Relaxed structures: Li7O2Br3

One point defect at a time was put into Li7O2Br3: O vacancy; Br vacancy (12-fold site). The perfect cell has 24 atoms. Its lattice was held, and the atoms relaxed.

Li7O2Br3 (I4/mmm), relaxed in HSE06:
{"group": "I4/mmm", "cell": {"a": 3.921, "c": 21.691}, "sites": [["Br", "2b", 0, 0, 0.5], ["Br", "4e", 0, 0, 0.3122], ["Li", "2a", 0, 0, 0], ["Li", "4e", 0, 0, 0.1772], ["Li", "8g", 0, 0.5, 0.092], ["O", "4e", 0, 0, 0.0908]]}

Li7O2Br3 (I4/mmm), relaxed in r2SCAN+D3(BJ)-ATM:
{"group": "I4/mmm", "cell": {"a": 3.906, "c": 21.391}, "sites": [["Br", "2b", 0, 0, 0.5], ["Br", "4e", 0, 0, 0.3115], ["Li", "2a", 0, 0, 0], ["Li", "4e", 0, 0, 0.1796], ["Li", "8g", 0, 0.5, 0.0926], ["O", "4e", 0, 0, 0.0916]]}

A neutral O vacancy in Li7O2Br3 (I4/mmm), 24-atom cell, relaxed in HSE06:
23
Lattice="-3.9211 3.9211 0 -3.9211 -3.9211 0 1.9606 1.9606 10.8453" pbc="T T T"
Li -3.921 -1.885 2.024
Li -5.806 0 2.024
O -3.921 0 2.005
Li -2.036 0 2.024
Li -3.921 1.885 2.024
Li -3.921 0 3.92
Br -1.961 -1.961 4.145
Li 0 0 4.091
Br -1.961 1.961 4.149
Br -3.921 0 6.759
Br 0 0 6.784
Li -1.961 -1.961 6.941
Li -1.961 1.961 6.966
O -1.961 -1.961 8.804
Li -1.963 0.002 8.804
Li -3.919 1.959 8.804
O -1.961 1.961 8.843
Li -0.002 1.963 8.804
Li -1.959 3.919 8.804
Li -1.961 -1.961 10.687
Br -3.921 0 10.812
Br 0 0 10.815
Li -1.961 1.961 10.803

A neutral O vacancy in Li7O2Br3 (I4/mmm), 24-atom cell, relaxed in PBEsol:
23
Lattice="-3.9123 3.9123 0 -3.9123 -3.9123 0 1.9561 1.9561 10.7" pbc="T T T"
Li -3.912 -1.886 2.008
Li -5.798 0 2.008
O -3.912 0 1.99
Li -2.026 0 2.008
Li -3.913 1.886 2.008
Li -3.912 0 3.909
Br -1.956 -1.956 4.09
Li 0 0 4.062
Br -1.956 1.956 4.097
Br -3.912 0 6.647
Br 0 0 6.687
Li -1.956 -1.956 6.806
Li -1.956 1.956 6.831
O -1.956 -1.956 8.675
Li -1.957 0.001 8.677
Li -3.911 1.955 8.677
O -1.956 1.956 8.715
Li -0.001 1.957 8.677
Li -1.955 3.911 8.677
Li -1.956 -1.956 10.56
Br -3.912 0 10.676
Br 0 0 10.68
Li -1.956 1.956 10.667

A neutral O vacancy in Li7O2Br3 (I4/mmm), 24-atom cell, relaxed in r2SCAN:
23
Lattice="-3.9313 3.9313 0 -3.9313 -3.9313 0 1.9657 1.9657 10.8126" pbc="T T T"
Li -3.931 -1.892 2.021
Li -5.824 0 2.021
O -3.931 0 2.003
Li -2.039 0 2.021
Li -3.932 1.892 2.021
Li -3.931 0 3.927
Br -1.966 -1.966 4.128
Li 0 0 4.089
Br -1.966 1.966 4.133
Br -3.931 0 6.736
Br 0 0 6.766
Li -1.966 -1.966 6.903
Li -1.966 1.966 6.927
O -1.966 -1.966 8.774
Li -1.967 0.002 8.776
Li -3.929 1.964 8.776
O -1.966 1.966 8.812
Li -0.002 1.967 8.776
Li -1.964 3.929 8.776
Li -1.966 -1.966 10.664
Br -3.931 0 10.781
Br 0 0 10.784
Li -1.966 1.966 10.774

A neutral O vacancy in Li7O2Br3 (I4/mmm), 24-atom cell, relaxed in r2SCAN+D3(BJ)-ATM:
23
Lattice="-3.9064 3.9064 0 -3.9064 -3.9064 0 1.9532 1.9532 10.6953" pbc="T T T"
Li -3.906 -1.887 2.001
Li -5.793 0 2.001
O -3.906 0 1.983
Li -2.02 0 2.001
Li -3.907 1.887 2.001
Li -3.906 0 3.896
Li 0 0 4.042
Br -1.953 -1.953 4.079
Br -1.953 1.953 4.084
Br -3.906 0 6.655
Br 0 0 6.688
Li -1.953 -1.953 6.812
Li -1.953 1.953 6.835
O -1.953 -1.953 8.679
Li -1.955 0.002 8.681
Li -3.905 1.952 8.681
O -1.953 1.953 8.715
Li -0.002 1.955 8.681
Li -1.952 3.905 8.681
Li -1.953 -1.953 10.563
Br -3.906 0 10.671
Br 0 0 10.674
Li -1.953 1.953 10.665

A neutral Br vacancy (12-fold site) in Li7O2Br3 (I4/mmm), 24-atom cell, spin-polarized, relaxed in HSE06:
{"group": "Cmmm", "cell": {"a": 5.545, "b": 21.691, "c": 5.545}, "sites": [["Br", "2d", 0, 0, 0.5], ["Br", "4i", 0, 0.3141, 0], ["Br", "4j", 0, 0.1868, 0.5], ["Li", "2a", 0, 0, 0], ["Li", "2c", 0, 0.5, 0.5], ["Li", "4i", 0, 0.1753, 0], ["Li", "4j", 0, 0.3245, 0.5], ["Li", "16r", 0.2484, 0.4105, 0.2485], ["O", "4i", 0, 0.0887, 0], ["O", "4j", 0, 0.4113, 0.5]]}

A neutral Br vacancy (12-fold site) in Li7O2Br3 (I4/mmm), 24-atom cell, spin-polarized, relaxed in PBEsol:
{"group": "Cmmm", "cell": {"a": 5.533, "b": 21.4, "c": 5.533}, "sites": [["Br", "2d", 0, 0, 0.5], ["Br", "4i", 0, 0.3122, 0], ["Br", "4j", 0, 0.1884, 0.5], ["Li", "2a", 0, 0, 0], ["Li", "2c", 0, 0.5, 0.5], ["Li", "4i", 0, 0.1787, 0], ["Li", "4j", 0, 0.3212, 0.5], ["Li", "16r", 0.2486, 0.4091, 0.2487], ["O", "4i", 0, 0.0902, 0], ["O", "4j", 0, 0.4098, 0.5]]}

A neutral Br vacancy (12-fold site) in Li7O2Br3 (I4/mmm), 24-atom cell, spin-polarized, relaxed in r2SCAN:
{"group": "Cmmm", "cell": {"a": 5.56, "b": 21.625, "c": 5.56}, "sites": [["Br", "2d", 0, 0, 0.5], ["Br", "4i", 0, 0.3135, 0], ["Br", "4j", 0, 0.1873, 0.5], ["Li", "2a", 0, 0, 0], ["Li", "2c", 0, 0.5, 0.5], ["Li", "4i", 0, 0.1768, 0], ["Li", "4j", 0, 0.323, 0.5], ["Li", "16r", 0.2484, 0.4101, 0.2485], ["O", "4i", 0, 0.0893, 0], ["O", "4j", 0, 0.4107, 0.5]]}

A neutral Br vacancy (12-fold site) in Li7O2Br3 (I4/mmm), 24-atom cell, spin-polarized, relaxed in r2SCAN+D3(BJ)-ATM:
{"group": "Cmmm", "cell": {"a": 5.524, "b": 21.391, "c": 5.524}, "sites": [["Br", "2d", 0, 0, 0.5], ["Br", "4i", 0, 0.3129, 0], ["Br", "4j", 0, 0.188, 0.5], ["Li", "2a", 0, 0, 0], ["Li", "2c", 0, 0.5, 0.5], ["Li", "4i", 0, 0.1781, 0], ["Li", "4j", 0, 0.3217, 0.5], ["Li", "16r", 0.2482, 0.4098, 0.2483], ["O", "4i", 0, 0.0898, 0], ["O", "4j", 0, 0.4102, 0.5]]}
